Crystal record: C13H17I2N5O2Pt (P-1)

This crystal was derived from C13H17Cl2N5O2Pt (P-1) by replacing Cl by I.

The geometry is from rVV10 (our DFT code, 420 eV cutoff) under symmetry constraints. Values from the hybrid HSE06+D3(BJ) (our DFT code) follow a separate relaxation.

Computing times, on virtual CPUs of a shared AMD EPYC server
Method | k-points | One run
rVV10 (our DFT code) | 3×2×2 | 88 s on 2 CPUs
r2SCAN+D3(BJ) (VASP) | 3×2×2 | not given
HSE06+D3(BJ) (our DFT code) | 3×2×2 | 3 min on 6 CPUs
HSE06+D3(BJ) (VASP) | 2×1×1 | not given
One run is the wall time to compute the 80-atom cell from scratch, at fixed geometry with those k-points, plus any analysis of its bands, orbitals and charges, which differs between methods. Semilocal runs correct the energies, forces and stresses of HSE06+D3(BJ) (our DFT code) for a coarse k-mesh, and a single run's time leaves them out.

An atom moved by 1.1 Å as the cell relaxed, so its bonds may not be those that it was built with. Spin-orbit coupling is left out of the properties listed below, though the crystal holds I and Pt. The formation energy's elemental references include diamond-cubic C and the I2 molecule. HSE06+D3(BJ) (our DFT code): In tests on layered crystals, this functional made a layer's own lattice about 1% too small, and put the layers about 3% too close. The HSE06+D3(BJ) k-mesh is coarse, which can put its gap about 0.05 eV off.

The crystal is triclinic (P-1). Its primitive cell in extended XYZ format, in Å:
80
Lattice="7.1706 -0.3905 -0.0958 2.1567 11.7547 -0.6389 1.8443 4.1518 11.0706" pbc="T T T"
H 4.742 14.655 9.232
H 6.43 0.861 1.104
H 2.786 10.389 0.943
H 8.385 5.127 9.393
H 2.82 8.87 3.302
H 8.352 6.646 7.033
H 2.882 7.126 5.117
H 8.29 8.39 5.219
H 2.815 4.715 4.541
H 8.356 10.801 5.795
H 2.769 2.163 3.41
H 8.403 13.353 6.925
H 2.881 0.529 1.195
H 8.29 14.987 9.141
H 6.271 6.16 8.05
H 4.901 9.356 2.286
H 5.021 5.576 6.925
H 6.15 9.94 3.411
H 6.244 4.43 7.584
H 4.927 11.086 2.751
H 6.146 12.224 4.846
H 5.025 3.292 5.49
H 4.378 11.966 5.066
H 6.793 3.55 5.27
H 5.55 10.801 5.751
H 5.622 4.715 4.585
H 3.906 4.737 8.584
H 7.266 10.779 1.752
H 5.137 13.496 6.632
H 6.035 2.02 3.704
H 4.915 12.273 8.404
H 6.256 3.243 1.932
H 4.702 6.183 10.221
H 6.47 9.333 0.115
C 4.743 13.808 9.912
C 6.429 1.708 0.424
C 2.848 9.573 0.229
C 8.324 5.943 10.107
C 2.863 8.195 0.517
C 8.309 7.321 9.819
C 2.843 7.387 1.731
C 8.329 8.129 8.604
C 2.843 7.806 3.066
C 8.329 7.71 7.27
C 2.857 6.83 4.069
C 8.315 8.686 6.267
C 2.833 5.468 3.753
C 8.339 10.048 6.583
C 2.816 5.094 2.41
C 8.356 10.422 7.926
C 2.802 3.753 1.84
C 8.37 11.763 8.496
C 2.793 2.452 2.368
C 8.378 13.064 7.968
C 2.83 1.61 1.262
C 8.341 13.906 9.074
C 5.626 5.312 7.804
C 5.545 10.204 2.532
C 5.368 11.859 5.534
C 5.804 3.657 4.802
N 4.78 12.546 9.41
N 6.392 2.97 0.926
N 4.762 11.645 10.412
N 6.409 3.871 -0.076
N 2.84 6.058 1.454
N 8.332 9.458 8.882
N 2.828 3.688 0.468
N 8.343 11.828 9.868
N 2.853 2.378 0.142
N 8.319 13.138 10.194
O 4.77 5.065 8.948
O 6.401 10.451 1.388
O 5.433 12.564 6.792
O 5.738 2.952 3.543
I 4.728 8.94 8.062
I 6.444 6.576 2.274
I 9.132 11.507 3.164
I 2.039 4.009 7.172
Pt 4.724 9.638 10.604
Pt 6.448 5.878 -0.268

Property | rVV10 | HSE06+D3(BJ)
Band gap (eV) | 1.80 | 2.88
Formation energy (eV/atom) | −0.210 | −0.186
Volume per atom (Å³) | 12.04 | 12.14
Harmonic-mean electron mass (m_e) | 3.621 | 3.756

In rVV10 the gap is nearly direct; the valence edge is mainly I p and Pt d; the conduction edge is mainly C p and N p. r2SCAN+D3(BJ) in our DFT code has no result, as its relaxation didn't settle in 14 steps. The machine-learned potential SevenNet-0+D3(BJ) has no result, as it relaxes the crystal to another structure.

At 0 K, rVV10 finds almost no stiffness against one strain.